Relaxed structures: In2GaAsSb2

Films of In2GaAsSb2 with (100) faces were cut to different thicknesses. Each has the bulk's composition, and bare surfaces. Indices refer to the conventional cell of the ordered crystal (I-4m2). The in-plane lattice was held at the bulk's, and all atoms relaxed.

The (100) surface of In2GaAsSb2 (I-4m2), 4.4 Å film, relaxed in r2SCAN:
12
Lattice="18.8282 0 0 0 4.4317 0 0 0 15.2073" pbc="T T F"
Sb 17.164 0 5.811
Sb 10.481 0 6.35
As 4.589 0 6.523
In 15.944 2.216 6.982
In 3.447 2.216 7.404
Ga 9.566 2.216 7.522
Ga 0.152 0 7.685
In 12.861 0 7.804
In 6.53 0 8.225
As 14.003 2.216 8.685
Sb 1.067 2.216 8.857
Sb 7.75 2.216 9.396

The (100) surface of In2GaAsSb2 (I-4m2), 4.4 Å film, relaxed in PBEsol:
12
Lattice="18.717 0 0 0 4.4151 0 0 0 15.2073" pbc="T T F"
Sb 17.056 0 5.802
Sb 10.413 0 6.345
As 4.562 0 6.514
In 15.856 2.208 6.99
In 3.43 2.208 7.417
Ga 9.513 2.208 7.531
Ga 0.154 0 7.676
In 12.788 0 7.79
In 6.498 0 8.218
As 13.92 2.208 8.693
Sb 1.055 2.208 8.862
Sb 7.698 2.208 9.405

The (100) surface of In2GaAsSb2 (I-4m2), 6.6 Å film, relaxed in r2SCAN:
18
Lattice="18.8282 0 0 0 4.4317 0 0 0 17.4146" pbc="T T F"
Sb 10.954 0 6.168
Sb 17.352 0 6.248
As 4.754 0 6.299
In 3.426 2.216 6.874
Ga 9.691 2.216 6.924
In 15.822 2.216 6.938
In 5.946 0 8.707
In 12.313 0 8.707
Ga 18.492 0 8.707
Sb 1.243 2.216 8.707
Sb 7.727 2.216 8.707
As 13.86 2.216 8.707
In 3.426 2.216 10.54
Ga 9.691 2.216 10.491
In 15.822 2.216 10.476
As 4.754 0 11.116
Sb 10.954 0 11.246
Sb 17.352 0 11.166

The (100) surface of In2GaAsSb2 (I-4m2), 6.6 Å film, relaxed in PBEsol:
18
Lattice="18.717 0 0 0 4.4151 0 0 0 17.4146" pbc="T T F"
Sb 10.899 0 6.174
Sb 17.26 0 6.25
As 4.733 0 6.297
In 3.41 2.208 6.898
Ga 9.641 2.208 6.945
In 15.737 2.208 6.958
In 5.888 0 8.707
In 12.222 0 8.707
Ga 18.363 0 8.707
Sb 1.224 2.208 8.707
Sb 7.665 2.208 8.707
As 13.768 2.208 8.707
In 3.41 2.208 10.517
Ga 9.641 2.208 10.47
In 15.737 2.208 10.456
As 4.733 0 11.117
Sb 10.899 0 11.241
Sb 17.26 0 11.165

The (100) surface of In2GaAsSb2 (I-4m2), 8.8 Å film, relaxed in r2SCAN:
24
Lattice="18.8282 0 0 0 4.4317 0 0 0 19.6219" pbc="T T F"
As 4.876 0 6.22
Sb 10.953 0 6.225
Sb 17.201 0 6.17
In 3.586 2.216 6.876
Ga 9.759 2.216 7.092
In 15.817 2.216 7.138
Ga 18.639 0 8.417
In 6.107 0 8.569
Sb 1.334 2.216 8.562
In 12.387 0 8.694
Sb 7.829 2.216 8.884
As 13.894 2.216 8.898
As 4.48 0 10.724
Sb 17.243 0 10.738
In 2.973 2.216 10.927
Sb 10.748 0 11.06
In 15.522 2.216 11.053
Ga 9.225 2.216 11.205
Ga 0.345 0 12.53
In 6.403 0 12.484
In 13 0 12.746
Sb 1.539 2.216 13.397
As 14.29 2.216 13.402
Sb 7.787 2.216 13.452

The (100) surface of In2GaAsSb2 (I-4m2), 8.8 Å film, relaxed in PBEsol:
24
Lattice="18.717 0 0 0 4.4151 0 0 0 19.6219" pbc="T T F"
As 4.861 0 6.225
Sb 10.897 0 6.237
Sb 17.085 0 6.167
In 3.581 2.208 6.91
Ga 9.713 2.208 7.121
In 15.727 2.208 7.172
Ga 18.521 0 8.402
In 6.073 0 8.574
Sb 1.32 2.208 8.564
In 12.301 0 8.705
Sb 7.783 2.208 8.907
As 13.799 2.208 8.916
As 4.44 0 10.705
Sb 17.142 0 10.715
In 2.942 2.208 10.917
In 15.432 2.208 11.048
Sb 10.678 0 11.058
Ga 9.163 2.208 11.219
In 6.369 0 12.449
Ga 0.355 0 12.501
In 12.939 0 12.712
Sb 1.538 2.208 13.385
As 14.22 2.208 13.397
Sb 7.727 2.208 13.454

The (100) surface of In2GaAsSb2 (I-4m2), 11.0 Å film, relaxed in r2SCAN:
30
Lattice="18.8282 0 0 0 4.4317 0 0 0 21.8291" pbc="T T F"
Sb 10.957 0 6.12
As 4.844 0 6.319
Sb 17.398 0 6.259
In 3.551 2.216 6.928
Ga 9.758 2.216 6.974
In 15.948 2.216 7.085
In 12.437 0 8.565
Ga 18.653 0 8.626
In 6.078 0 8.679
Sb 1.344 2.216 8.658
Sb 7.81 2.216 8.746
As 13.931 2.216 8.731
As 4.598 0 10.915
Sb 10.841 0 10.915
Sb 17.221 0 10.915
In 3.074 2.216 10.915
Ga 9.341 2.216 10.915
In 15.463 2.216 10.915
In 6.078 0 13.15
Sb 7.81 2.216 13.083
As 13.931 2.216 13.098
Ga 18.653 0 13.203
Sb 1.344 2.216 13.172
In 12.437 0 13.264
In 15.948 2.216 14.744
In 3.551 2.216 14.901
Ga 9.758 2.216 14.855
As 4.844 0 15.51
Sb 17.398 0 15.57
Sb 10.957 0 15.709

The (100) surface of In2GaAsSb2 (I-4m2), 11.0 Å film, relaxed in PBEsol:
30
Lattice="18.717 0 0 0 4.4151 0 0 0 21.8291" pbc="T T F"
Sb 10.901 0 6.132
As 4.821 0 6.331
Sb 17.306 0 6.274
In 3.537 2.208 6.966
Ga 9.71 2.208 6.999
In 15.87 2.208 7.121
In 12.355 0 8.573
Ga 18.534 0 8.64
In 6.035 0 8.69
Sb 1.329 2.208 8.672
As 13.84 2.208 8.74
Sb 7.757 2.208 8.755
As 4.569 0 10.915
Sb 10.775 0 10.915
Sb 17.112 0 10.915
In 3.055 2.208 10.915
Ga 9.285 2.208 10.915
In 15.365 2.208 10.915
In 6.035 0 13.14
Sb 7.757 2.208 13.074
As 13.84 2.208 13.089
Ga 18.534 0 13.189
Sb 1.329 2.208 13.157
In 12.355 0 13.257
In 15.87 2.208 14.708
Ga 9.71 2.208 14.83
In 3.537 2.208 14.863
As 4.821 0 15.498
Sb 17.306 0 15.555
Sb 10.901 0 15.698
